Relaxed structures: Sc3GaO6

A uniaxial stress strained Sc3GaO6 along [1-100]. Positive strain is tensile. The atoms and the rest of the lattice relaxed, so that the only stress is the imposed one.

Sc3GaO6 (R3), +1.2% uniaxial strain along [1-100], relaxed in LDA (VASP):
10
Lattice="-1.5243 -4.6034 -2.5923 3.033 -4.5953 -0.0056 -1.5242 -4.5972 2.5811" pbc="T T T"
O 0.079 -5.755 -1.883
O -1.497 -8.017 -1.075
O 1.68 -8.024 -0.741
Sc -0.02 -11.826 -0.02
Sc -0.003 -8.877 -0.014
Sc -0.014 -4.945 -0.002
Ga 0.005 -2.019 0.002
O -1.702 -5.753 0.859
O 1.604 -5.749 0.992
O -0.21 -8.014 1.797

Sc3GaO6 (R3), +2.4% uniaxial strain along [1-100], relaxed in LDA (VASP):
10
Lattice="-1.5484 -4.5949 -2.5842 3.0631 -4.5778 -0.0108 -1.5479 -4.5824 2.5618" pbc="T T T"
O 0.078 -5.74 -1.881
O -1.525 -7.992 -1.074
O 1.69 -8.007 -0.745
Sc -0.042 -11.795 -0.039
Sc -0.007 -8.848 -0.028
Sc -0.029 -4.932 -0.004
Ga 0.01 -2.009 0.005
O -1.733 -5.737 0.845
O 1.616 -5.728 0.973
O -0.226 -7.986 1.781

Sc3GaO6 (R3), +3.6% uniaxial strain along [1-100], relaxed in LDA (VASP):
10
Lattice="-1.5737 -4.5882 -2.5757 3.0923 -4.5615 -0.0155 -1.5723 -4.57 2.5423" pbc="T T T"
O 0.075 -5.728 -1.879
O -1.554 -7.971 -1.073
O 1.698 -7.994 -0.749
Sc -0.066 -11.77 -0.059
Sc -0.013 -8.824 -0.042
Sc -0.044 -4.919 -0.004
Ga 0.016 -1.999 0.008
O -1.764 -5.723 0.833
O 1.627 -5.709 0.955
O -0.242 -7.961 1.765

Sc3GaO6 (R3), +3.6% uniaxial strain along [1-100], other dimensions held, relaxed in LDA (VASP):
10
Lattice="-1.5551 -4.6138 -2.5999 3.1102 -4.6138 0 -1.5551 -4.6138 2.5999" pbc="T T T"
O 0.096 -5.776 -1.884
O -1.523 -8.037 -1.065
O 1.731 -8.067 -0.739
Sc -0.011 -11.867 -0.01
Sc 0.014 -8.902 -0.008
Sc -0.017 -4.952 0.007
Ga 0.014 -2.018 0.009
O -1.739 -5.77 0.87
O 1.643 -5.776 1
O -0.209 -8.043 1.82
